Na2SrS2 (P-3m1)

This crystal was built from Na2BaS2 (P-3m1) by replacing Ba by Sr.

Structure relaxed by r2SCAN in the program VASP. Also run on that structure: the hybrid HSE06 (VASP).

Computing times, on virtual CPUs of a shared Intel Xeon server
Method | k-points | One run
r2SCAN (VASP) | 6×6×4 | not given
MS2 (GPAW) | 6×6×4 | 2.6 min on 2 CPUs
mTASK (VASP) | 6×6×4 | not given
HSE06 (VASP) | 4×4×2 | not given
DD-r2SCANH (VASP) | 4×4×2 | not given
HSE06+BSE (VASP) | 8×8×4 | not given
One run is the wall time to compute the 5-atom cell from scratch, at fixed geometry with those k-points, plus any analysis of its bands, orbitals and charges, which differs between methods. One run of DD-r2SCANH (VASP) leaves out the run for its permittivity. The time of a method with +BSE in its name includes its semilocal bands and screening, but not the run whose gap it borrows.

The formation energy's elemental references include the S8 molecule. For the thermal conductivity, force constants were fitted to randomly displaced supercells, with k-meshes of their own, for the phonons' Boltzmann equation with three-phonon, four-phonon and isotope scattering. The crystal is perfect, ordered and at its 0 K volume, and conduction and scattering by electrons are left out. With r2SCAN or PBEsol, half of about 90 measured crystals came within a fifth and nine in ten within a factor of 2, not counting the softest and most anharmonic, for which no value is given. Heat that tunnels between modes is added, by Wigner's formula. Where no program gave Born charges under r2SCAN, PBEsol's were used, which in eleven tests changed a value by up to 4%. A learned potential lacks long-range dipole forces, and is typically 10 to 25% from DFT.

The crystal is trigonal (P-3m1). Its primitive cell in POSCAR format:
Na2SrS2
1.0
4.4313 0 0
-2.2157 3.8376 0
0 0 7.2419
Na S Sr
2 2 1
Direct
0.3333 0.6667 0.3733
0.6667 0.3333 0.6267
0.3333 0.6667 0.7663
0.6667 0.3333 0.2337
0 0 0

Property | r2SCAN | HSE06
Band gap (eV) | 3.58 | 3.98
Formation energy (eV/atom) | −1.742 | n/a
Volume per atom (Å³) | 24.63 | n/a
Mean lattice thermal conductivity at 300 K (W/(m K)) | 3.90 | n/a

In r2SCAN the valence edge is mainly S p; the conduction edge is mainly S s and Na s. mTASK in the program VASP disagrees on the band gap, giving 5.89 eV. The hybrid DD-r2SCANH in the program VASP disagrees on the band gap, giving 4.98 eV. Excitons were added by the Bethe-Salpeter equation (HSE06+BSE, in VASP), on r2SCAN bands moved rigidly to the gap of HSE06. The equation's k-mesh and limited bands can put its refractive index 5% off, or 10% near the absorption edge. HSE06's gap is often 1 to 3 eV too narrow in a wide-gap crystal, and about 1 eV in a thin film, which puts the excitons too low by as much, and an index up to 15% too high. In HSE06+BSE, the mean refractive index at 589 nm is 2.28.

At 0 K, PBEsol in the program GPAW finds no imaginary vibration at the zone centre.